Relaxed structures: Ba2AuSbS4

In Ba2AuSbS4 at 1.5 GPa, every Ba atom was replaced by Ca, Sr or Pb. Each began in the structure of Ba2AuSbS4, and the atoms and the lattice relaxed at 1.5 GPa within its symmetry.

Ba2AuSbS4 (Pmmm), at 1.5 GPa, relaxed in PBEsol (GPAW) (doubtful):
{"group": "Pmmm", "cell": {"a": 4.136, "b": 5.464, "c": 9.523}, "sites": [["Au", "1h", 0.5, 0.5, 0.5], ["Ba", "2q", 0, 0, 0.2675], ["S", "1b", 0.5, 0, 0], ["S", "1d", 0.5, 0, 0.5], ["S", "2r", 0, 0.5, 0.1786], ["Sb", "1f", 0.5, 0.5, 0]]}

Ca2AuSbS4 (Pmmm), at 1.5 GPa, relaxed in PBEsol (GPAW):
{"group": "Pmmm", "cell": {"a": 3.933, "b": 5.446, "c": 7.816}, "sites": [["Au", "1h", 0.5, 0.5, 0.5], ["Ca", "2q", 0, 0, 0.2611], ["S", "1b", 0.5, 0, 0], ["S", "1d", 0.5, 0, 0.5], ["S", "2r", 0, 0.5, 0.2463], ["Sb", "1f", 0.5, 0.5, 0]]}

Sr2AuSbS4 (Pmmm), at 1.5 GPa, relaxed in PBEsol (GPAW):
{"group": "Pmmm", "cell": {"a": 4.058, "b": 5.574, "c": 8.182}, "sites": [["Au", "1h", 0.5, 0.5, 0.5], ["S", "1b", 0.5, 0, 0], ["S", "1d", 0.5, 0, 0.5], ["S", "2r", 0, 0.5, 0.2319], ["Sb", "1f", 0.5, 0.5, 0], ["Sr", "2q", 0, 0, 0.2598]]}

Pb2AuSbS4 (Pmmm), at 1.5 GPa, relaxed in PBEsol (GPAW):
{"group": "Pmmm", "cell": {"a": 4.018, "b": 5.586, "c": 7.99}, "sites": [["Au", "1h", 0.5, 0.5, 0.5], ["Pb", "2q", 0, 0, 0.2585], ["S", "1b", 0.5, 0, 0], ["S", "1d", 0.5, 0, 0.5], ["S", "2r", 0, 0.5, 0.2442], ["Sb", "1f", 0.5, 0.5, 0]]}
